Relaxed structures: LiKSO4

In LiKSO4, every O atom was replaced by Se or Te. Each began in the structure of LiKSO4, and the atoms and the lattice relaxed within its symmetry.

LiKSO4 (I-4), relaxed in r2SCAN+D4 (our DFT code):
{"group": "I-4", "cell": {"a": 5.382, "c": 7.518}, "sites": [["K", "2b", 0, 0, 0.5], ["Li", "2a", 0, 0, 0], ["O", "8g", 0.0818, 0.2894, 0.8621], ["S", "2d", 0, 0.5, 0.75]]}

LiKSO4 (I-4), relaxed in MS-B86bl (VASP):
{"group": "I-4", "cell": {"a": 5.499, "c": 7.761}, "sites": [["K", "2b", 0, 0, 0.5], ["Li", "2a", 0, 0, 0], ["O", "8g", 0.0753, 0.2914, 0.8595], ["S", "2d", 0, 0.5, 0.75]]}

LiKSO4 (I-4), relaxed in SCAN (VASP):
{"group": "I-4", "cell": {"a": 5.372, "c": 7.507}, "sites": [["K", "2b", 0, 0, 0.5], ["Li", "2a", 0, 0, 0], ["O", "8g", 0.0799, 0.2896, 0.8617], ["S", "2d", 0, 0.5, 0.75]]}

LiKSSe4 (I-4), unstable to distortion according to a learned potential, relaxed in PBEsol (our DFT code):
{"group": "I-4", "cell": {"a": 7.447, "c": 7.267}, "sites": [["K", "2b", 0, 0, 0.5], ["Li", "2a", 0, 0, 0], ["S", "2d", 0, 0.5, 0.75], ["Se", "8g", 0.1331, 0.2802, 0.9073]]}

LiKSSe4 (I-4), unstable to distortion according to a learned potential, relaxed in MS-B86bl (VASP):
{"group": "I-4", "cell": {"a": 7.578, "c": 8.242}, "sites": [["K", "2b", 0, 0, 0.5], ["Li", "2a", 0, 0, 0], ["S", "2d", 0, 0.5, 0.75], ["Se", "8g", 0.1308, 0.288, 0.8927]]}

LiKSTe4 (I-4), unstable to distortion according to a learned potential, relaxed in PBEsol (our DFT code) (doubtful: it relaxed to a cell whose proportions differ from the given one's by over 8%):
{"group": "I-4", "cell": {"a": 8.181, "c": 7.109}, "sites": [["K", "2b", 0, 0, 0.5], ["Li", "2a", 0, 0, 0], ["S", "2d", 0, 0.5, 0.75], ["Te", "8g", 0.1376, 0.2633, 0.9208]]}

LiKSTe4 (I-4), unstable to distortion according to a learned potential, relaxed in MS-B86bl (VASP):
{"group": "I-4", "cell": {"a": 8.26, "c": 7.976}, "sites": [["K", "2b", 0, 0, 0.5], ["Li", "2a", 0, 0, 0], ["S", "2d", 0, 0.5, 0.75], ["Te", "8g", 0.1296, 0.2668, 0.9105]]}

LiKSTe4 (I-4), unstable to distortion according to a learned potential, relaxed in SCAN (VASP):
{"group": "I-4", "cell": {"a": 8.156, "c": 7.61}, "sites": [["K", "2b", 0, 0, 0.5], ["Li", "2a", 0, 0, 0], ["S", "2d", 0, 0.5, 0.75], ["Te", "8g", 0.1361, 0.265, 0.9144]]}
